Relaxed structures: OsB2

One point defect at a time was put into OsB2: Os vacancy; B interstitial. The perfect cell has 24 atoms. Its lattice was held, and the atoms relaxed.

A neutral Os vacancy in OsB2 (Pmmn), 24-atom cell, relaxed in PBEsol (VASP):
{"group": "Fmm2", "cell": {"a": 9.357, "b": 11.464, "c": 8.14}, "sites": [["B", "8d", 0.0906, 0, 0.6758], ["B", "8d", 0.0989, 0, 0.186], ["B", "16e", 0.0996, 0.2499, 0.1821], ["B", "16e", 0.148, 0.114, 0.3201], ["B", "16e", 0.1533, 0.1228, 0.8178], ["Os", "4a", 0, 0, 0.9301], ["Os", "8c", 0, 0.2456, 0.4249], ["Os", "16e", 0.2481, 0.1249, 0.5734]]}

A neutral B interstitial in OsB2 (Pmmn), 24-atom cell, relaxed in PBEsol (VASP):
{"group": "Fmm2", "cell": {"a": 9.357, "b": 11.464, "c": 8.14}, "sites": [["B", "4a", 0, 0, 0.1635], ["B", "8d", 0.1485, 0, 0.43], ["B", "8d", 0.1593, 0, 0.9214], ["B", "16e", 0.0956, 0.1222, 0.0678], ["B", "16e", 0.0978, 0.1265, 0.5706], ["B", "16e", 0.1551, 0.246, 0.9341], ["Os", "8b", 0.25, 0.25, 0.1768], ["Os", "8c", 0, 0.1226, 0.8243], ["Os", "8c", 0, 0.1385, 0.3364], ["Os", "8d", 0.25, 0, 0.6712]]}
